Relaxed structures: Y2IrGa3

In Y2IrGa3, one Ga atom in 18 was replaced by Al, Si or Ge. All runs used one cell of 36 atoms, in which the atoms and the lattice relaxed.

Y2IrGa3 (P63/mmc), relaxed in PBEsol:
{"group": "P6_3/mmc", "cell": {"a": 5.436, "c": 8.519}, "sites": [["Ga", "6h", 0.1656, 0.3313, 0.25], ["Ir", "2a", 0, 0, 0], ["Y", "4f", "1/3", "2/3", 0.5499]]}

Al substituting for Ga in Y2IrGa3 (P63/mmc), 1 in 18, relaxed in r2SCAN:
{"group": "C2", "cell": {"a": 16.447, "b": 9.476, "c": 10.193, "beta": 122.54}, "sites": [["Al", "2a", 0, 0.5753, 0], ["Ga", "2b", 0, 0.7525, 0.5], ["Ga", "4c", 0.0824, 0.9999, 0.4998], ["Ga", "4c", 0.0827, 0.3337, 0.9998], ["Ga", "4c", 0.0841, 0.8292, 0.9999], ["Ga", "4c", 0.0842, 0.4992, 0.5001], ["Ga", "4c", 0.1662, 0.0808, 0.0001], ["Ga", "4c", 0.1664, 0.2519, 0.4993], ["Ga", "4c", 0.249, 0.8336, 0.0001], ["Ga", "4c", 0.2494, 0.4994, 0.5003], ["Ir", "4c", 0.0832, 0.4204, 0.2495], ["Ir", "4c", 0.0834, 0.9178, 0.7501], ["Ir", "4c", 0.25, 0.9173, 0.2499], ["Y", "4c", 0.0668, 0.0829, 0.2001], ["Y", "4c", 0.0668, 0.2503, 0.7003], ["Y", "4c", 0.1001, 0.5843, 0.799], ["Y", "4c", 0.1006, 0.7506, 0.3015], ["Y", "4c", 0.2337, 0.7505, 0.7008], ["Y", "4c", 0.234, 0.5842, 0.2007]]}

Al substituting for Ga in Y2IrGa3 (P63/mmc), 1 in 18, relaxed in PBEsol:
{"group": "C2", "cell": {"a": 16.324, "b": 9.408, "c": 10.115, "beta": 122.54}, "sites": [["Al", "2a", 0, 0.5765, 0], ["Ga", "2b", 0, 0.7518, 0.5], ["Ga", "4c", 0.0828, 0.0001, 0.5001], ["Ga", "4c", 0.083, 0.3333, 0], ["Ga", "4c", 0.0838, 0.8295, 0], ["Ga", "4c", 0.0839, 0.4995, 0.5001], ["Ga", "4c", 0.1662, 0.0817, 0], ["Ga", "4c", 0.1665, 0.2513, 0.4997], ["Ga", "4c", 0.2493, 0.8336, 0.0001], ["Ga", "4c", 0.2496, 0.4997, 0.5], ["Ir", "4c", 0.0831, 0.4195, 0.2495], ["Ir", "4c", 0.0832, 0.9178, 0.7501], ["Ir", "4c", 0.2499, 0.9177, 0.25], ["Y", "4c", 0.0665, 0.2502, 0.6999], ["Y", "4c", 0.0667, 0.0828, 0.1999], ["Y", "4c", 0.1003, 0.5841, 0.7993], ["Y", "4c", 0.1006, 0.7507, 0.3019], ["Y", "4c", 0.2335, 0.7503, 0.7003], ["Y", "4c", 0.2339, 0.5841, 0.2003]]}

Si substituting for Ga in Y2IrGa3 (P63/mmc), 1 in 18, relaxed in r2SCAN:
{"group": "C2", "cell": {"a": 16.441, "b": 9.465, "c": 10.171, "beta": 122.6}, "sites": [["Ga", "2a", 0, 0.9175, 0], ["Ga", "4c", 0.0828, 0.0001, 0.5001], ["Ga", "4c", 0.0829, 0.1663, 0.0007], ["Ga", "4c", 0.0835, 0.4987, 0.5], ["Ga", "4c", 0.0843, 0.6664, 0.0005], ["Ga", "4c", 0.1659, 0.4192, 0.9978], ["Ga", "4c", 0.1673, 0.2481, 0.5002], ["Ga", "4c", 0.2491, 0, 0.5], ["Ga", "4c", 0.2495, 0.6662, 0.9998], ["Ir", "4c", 0.0814, 0.5907, 0.7444], ["Ir", "4c", 0.0826, 0.0824, 0.2505], ["Ir", "4c", 0.2492, 0.0817, 0.7498], ["Si", "2b", 0, 0.743, 0.5], ["Y", "4c", 0.0666, 0.25, 0.7002], ["Y", "4c", 0.0672, 0.4165, 0.1997], ["Y", "4c", 0.0997, 0.7501, 0.3007], ["Y", "4c", 0.1006, 0.9169, 0.8016], ["Y", "4c", 0.2326, 0.7502, 0.6991], ["Y", "4c", 0.2328, 0.9164, 0.2]]}

Si substituting for Ga in Y2IrGa3 (P63/mmc), 1 in 18, relaxed in PBEsol:
{"group": "C2", "cell": {"a": 16.318, "b": 9.397, "c": 10.093, "beta": 122.61}, "sites": [["Ga", "2b", 0, 0.7503, 0.5], ["Ga", "4c", 0.0826, 0.8326, 0.0001], ["Ga", "4c", 0.0831, 0.9999, 0.5005], ["Ga", "4c", 0.0837, 0.3319, 0.9999], ["Ga", "4c", 0.0839, 0.4998, 0.5004], ["Ga", "4c", 0.1658, 0.252, 0.4976], ["Ga", "4c", 0.1671, 0.0819, 0.0002], ["Ga", "4c", 0.2494, 0.833, 0.0001], ["Ga", "4c", 0.2498, 0.4998, 0.4999], ["Ir", "4c", 0.0815, 0.4239, 0.2446], ["Ir", "4c", 0.0829, 0.916, 0.7504], ["Ir", "4c", 0.2494, 0.9153, 0.2499], ["Si", "2a", 0, 0.5777, 0], ["Y", "4c", 0.0666, 0.0837, 0.1998], ["Y", "4c", 0.0671, 0.2496, 0.6992], ["Y", "4c", 0.0998, 0.5833, 0.801], ["Y", "4c", 0.1007, 0.7502, 0.3019], ["Y", "4c", 0.2324, 0.5833, 0.1988], ["Y", "4c", 0.2326, 0.7498, 0.6995]]}

Ge substituting for Ga in Y2IrGa3 (P63/mmc), 1 in 18, relaxed in r2SCAN:
{"group": "C2", "cell": {"a": 16.432, "b": 9.495, "c": 10.178, "beta": 122.56}, "sites": [["Ga", "2b", 0, 0.7504, 0.5], ["Ga", "4c", 0.0826, 0.9992, 0.5003], ["Ga", "4c", 0.0832, 0.8405, 0], ["Ga", "4c", 0.0833, 0.3308, 0.9998], ["Ga", "4c", 0.0842, 0.4995, 0.5002], ["Ga", "4c", 0.1664, 0.2519, 0.4996], ["Ga", "4c", 0.1678, 0.0825, 0.9999], ["Ga", "4c", 0.2492, 0.4996, 0.4998], ["Ga", "4c", 0.2493, 0.8337, 0.0002], ["Ge", "2a", 0, 0.5838, 0], ["Ir", "4c", 0.0827, 0.4166, 0.248], ["Ir", "4c", 0.0832, 0.9145, 0.7503], ["Ir", "4c", 0.2495, 0.9146, 0.2497], ["Y", "4c", 0.067, 0.0844, 0.2009], ["Y", "4c", 0.0671, 0.2497, 0.6995], ["Y", "4c", 0.0997, 0.5825, 0.8004], ["Y", "4c", 0.1007, 0.7511, 0.3019], ["Y", "4c", 0.2327, 0.7496, 0.6998], ["Y", "4c", 0.2328, 0.5823, 0.1998]]}

Ge substituting for Ga in Y2IrGa3 (P63/mmc), 1 in 18, relaxed in PBEsol:
{"group": "C2", "cell": {"a": 16.312, "b": 9.426, "c": 10.1, "beta": 122.57}, "sites": [["Ga", "2b", 0, 0.7501, 0.5], ["Ga", "4c", 0.083, 0.8392, 0.0001], ["Ga", "4c", 0.083, 0.9995, 0.5004], ["Ga", "4c", 0.0836, 0.3307, 0], ["Ga", "4c", 0.0839, 0.4997, 0.5001], ["Ga", "4c", 0.1665, 0.2512, 0.4996], ["Ga", "4c", 0.1678, 0.0828, 0.0001], ["Ga", "4c", 0.2494, 0.8333, 0], ["Ga", "4c", 0.2494, 0.4997, 0.4998], ["Ge", "2a", 0, 0.5839, 0], ["Ir", "4c", 0.0826, 0.4165, 0.2481], ["Ir", "4c", 0.0832, 0.9154, 0.7502], ["Ir", "4c", 0.2498, 0.9149, 0.2498], ["Y", "4c", 0.0668, 0.0846, 0.2006], ["Y", "4c", 0.0671, 0.2496, 0.6993], ["Y", "4c", 0.0997, 0.5825, 0.8006], ["Y", "4c", 0.1008, 0.7511, 0.3022], ["Y", "4c", 0.2326, 0.7496, 0.6994], ["Y", "4c", 0.2327, 0.5825, 0.1994]]}
